ScCuZnAl (F-43m)

The starting structure is a calculated one from the Open Quantum Materials Database.

Method
Structure relaxed by r2SCAN in our DFT code. Relaxed separately: the hybrid HSE06 (our DFT code) and PBEsol (our DFT code).

Computing times, on virtual CPUs of a shared AMD EPYC server
Method | k-points | One run
r2SCAN (our DFT code) | 11×11×11 | 31 s on 1 CPU
PBEsol (our DFT code) | 11×11×11 | 17 s on 1 CPU
SCAN (GPAW) | 11×11×11 | not given
HSE06 (our DFT code) | 9×9×9 | 31 s on 4 CPUs
One run is the wall time to compute the 4-atom cell from scratch, at fixed geometry with those k-points, plus any analysis of its bands, orbitals and charges, which differs between methods.

The plasma energy is the unscreened one, from the bands' slopes on the Fermi surface, which was sampled on a fine grid of its own, and not on the k-mesh. It is not the plasmon's energy, which is shifted by transitions between bands. Among metals that have been measured, Drude fits to optical data mostly come within 10% of such values for simple and noble metals. They are up to about 40% lower for transition metals and their compounds, and lower still for strongly correlated ones. The resistivity is only the part that phonons cause in a perfect, ordered crystal, by the Boltzmann equation with harmonic phonons and no thermal expansion. ABINIT's is scaled to our DFT code's PBEsol plasma energy. In tests, half of 74 compounds measured 1.1 to 2 times r2SCAN's value, or 1.2 to 2.1 times PBEsol's, in part from their defects. A quarter measured more, carbides often several times as much, and a few about a third less than was computed. HSE06 tends to make a metal's bands too wide and its moments too large, so a GGA is often nearer to measurement.

Structure
Cubic, F-43m (No. 216), with a = 6.248 Å
Al 4b (0, 0, 1/2)
Sc 4a (0, 0, 0)
Cu 4c (1/4, 1/4, 1/4)
Zn 4d (1/4, 1/4, 3/4)

Stability
At 0 K, r2SCAN finds no imaginary vibration in a supercell of 256 atoms.

Properties
Formation energy (eV/atom): r2SCAN gives −0.418, HSE06 gives −0.399, PBEsol gives −0.401
Volume per atom (Å³): r2SCAN gives 15.24, HSE06 gives 15.61, PBEsol gives 15.01
Resistivity from phonons at 300 K (mean over directions), in μΩ cm: r2SCAN gives 9.9, PBEsol gives 10.2
Drude plasma energy (mean over directions), in eV: r2SCAN gives 5.89, PBEsol gives 5.76

It has no band gap in r2SCAN. It has none in HSE06 either.